Relaxed structures: Li2TaBiO6

In Li2TaBiO6, one Ta atom in 4 was replaced by Ti or W. All runs used one cell of 40 atoms, in which the atoms and the lattice relaxed.

Ti substituting for Ta in Li2TaBiO6 (R3), 1 in 4, spin-polarized, relaxed in r2SCAN:
{"group": "R3", "cell": {"a": 10.393, "c": 14.018}, "sites": [["Bi", "3a", 0, 0, 0.7135], ["Bi", "9b", 0.1664, 0.8316, 0.0457], ["Li", "3a", 0, 0, 0.0043], ["Li", "3a", 0, 0, 0.4971], ["Li", "9b", 0.0013, 0.5007, 0.9971], ["Li", "9b", 0.1685, 0.829, 0.8295], ["O", "9b", 0.0004, 0.8192, 0.9498], ["O", "9b", 0.0027, 0.3205, 0.9486], ["O", "9b", 0.0046, 0.6509, 0.1193], ["O", "9b", 0.0093, 0.1511, 0.1195], ["O", "9b", 0.0135, 0.186, 0.4534], ["O", "9b", 0.0144, 0.8494, 0.6157], ["O", "9b", 0.168, 0.1517, 0.2818], ["O", "9b", 0.1704, 0.4867, 0.4534], ["Ta", "9b", 0.1664, 0.3339, 0.546], ["Ti", "3a", 0, 0, 0.2203]]}

Ti substituting for Ta in Li2TaBiO6 (R3), 1 in 4, spin-polarized, relaxed in PBEsol:
{"group": "R3", "cell": {"a": 10.411, "c": 13.998}, "sites": [["Bi", "3a", 0, 0, 0.7136], ["Bi", "9b", 0.1668, 0.8324, 0.0463], ["Li", "3a", 0, 0, 0.0065], ["Li", "3a", 0, 0, 0.4965], ["Li", "9b", 0.0022, 0.5015, 0.9969], ["Li", "9b", 0.169, 0.8291, 0.8297], ["O", "9b", 0.0009, 0.8195, 0.9493], ["O", "9b", 0.0015, 0.3204, 0.9488], ["O", "9b", 0.004, 0.6504, 0.1194], ["O", "9b", 0.0086, 0.1504, 0.1196], ["O", "9b", 0.0136, 0.8486, 0.6155], ["O", "9b", 0.0153, 0.1863, 0.4531], ["O", "9b", 0.1678, 0.1508, 0.2812], ["O", "9b", 0.1697, 0.486, 0.4537], ["Ta", "9b", 0.1668, 0.3341, 0.5462], ["Ti", "3a", 0, 0, 0.2187]]}

W substituting for Ta in Li2TaBiO6 (R3), 1 in 4, relaxed in r2SCAN:
{"group": "R3", "cell": {"a": 10.445, "c": 14.053}, "sites": [["Bi", "3a", 0, 0, 0.7127], ["Bi", "9b", 0.0027, 0.5005, 0.7146], ["Li", "3a", 0, 0, 0.4949], ["Li", "3a", 0, 0, 0.9961], ["Li", "9b", 0.0033, 0.5011, 0.4957], ["Li", "9b", 0.1653, 0.335, 0.3339], ["O", "9b", 0.0004, 0.8188, 0.9492], ["O", "9b", 0.0008, 0.1469, 0.1227], ["O", "9b", 0.0013, 0.3189, 0.948], ["O", "9b", 0.0046, 0.6526, 0.1209], ["O", "9b", 0.014, 0.8485, 0.6161], ["O", "9b", 0.0163, 0.1868, 0.4525], ["O", "9b", 0.1582, 0.148, 0.281], ["O", "9b", 0.1726, 0.4854, 0.4524], ["Ta", "9b", 0.0007, 0.5007, 0.2123], ["W", "3a", 0, 0, 0.2132]]}

W substituting for Ta in Li2TaBiO6 (R3), 1 in 4, relaxed in PBEsol:
{"group": "R3", "cell": {"a": 10.462, "c": 14.042}, "sites": [["Bi", "3a", 0, 0, 0.7128], ["Bi", "9b", 0.0022, 0.5004, 0.7145], ["Li", "3a", 0, 0, 0.4949], ["Li", "3a", 0, 0, 0.9954], ["Li", "9b", 0.0034, 0.501, 0.4955], ["Li", "9b", 0.1654, 0.335, 0.3338], ["O", "9b", 0.0001, 0.819, 0.9491], ["O", "9b", 0.0007, 0.1466, 0.123], ["O", "9b", 0.0011, 0.319, 0.9478], ["O", "9b", 0.004, 0.6519, 0.1211], ["O", "9b", 0.0138, 0.848, 0.616], ["O", "9b", 0.0172, 0.187, 0.4526], ["O", "9b", 0.158, 0.1481, 0.2811], ["O", "9b", 0.1721, 0.4846, 0.4526], ["Ta", "9b", 0.0007, 0.5007, 0.2123], ["W", "3a", 0, 0, 0.2127]]}
